Computed properties of VMo2Al (Fm-3m)

This crystal was modelled from VFe2Al (Fm-3m) by replacing Fe by Mo.

How was it computed?
The geometry is from PBEsol (our DFT code, 420 eV cutoff) under symmetry constraints. Values from the machine-learned potential PET-OMat-S and RPBE (Quantum ESPRESSO) follow a separate relaxation.

Computing times, on virtual CPUs of a shared Intel Xeon (Granite Rapids) server
Method | k-points | One run
PBEsol (our DFT code) | 11×11×11 | 10 s on 1 CPU
RPBE (Quantum ESPRESSO) | 11×11×11 | not given
r2SCAN (our DFT code) | 11×11×11 | 8.5 s on 1 CPU
PET-OMat-S | n/a | under 1 s on 1 CPU
One run is the wall time to compute the 4-atom cell from scratch, at fixed geometry with those k-points, plus any analysis of its bands, orbitals and charges, which differs between methods.

The density of states is a broadened average over interpolated bands, and can be 20% or more from the value at the Fermi level itself. PBEsol: This metal's phonons change too much with the k-mesh or smearing to give. The Fermi velocity is from interpolated bands, which at times puts it 10 to 20% too low.

Where are the atoms?
The crystal is cubic (Fm-3m). Its primitive cell in JSON:
{"lattice_angstrom": [[0.0, 3.0688, 3.0688], [3.0688, 0.0, 3.0688], [3.0688, 3.0688, 0.0]], "species": ["Al", "V", "Mo", "Mo"], "fractional": [[0.0, 0.0, 0.0], [0.5, 0.5, 0.5], [0.25, 0.25, 0.25], [0.75, 0.75, 0.75]]}

What does the calculation predict?
Method | Formation energy (eV/atom) | Volume per atom (Å³) | Density of states at E_F (states/eV per atom) | Mean Fermi velocity (10⁵ m/s)
PBEsol | 0.002 | 14.45 | 1.09 | 3.2
PET-OMat-S | −0.020 | 14.95 | n/a | n/a
RPBE | n/a | 15.11 | 1.19 | 3.0

It has no band gap in PBEsol, and the states at the Fermi level are mainly Mo d.

What is known of its stability?
At 0 K, PBEsol finds almost no stiffness against one strain, though local-orbital LDA in the program CP2K finds no imaginary vibration at the zone centre.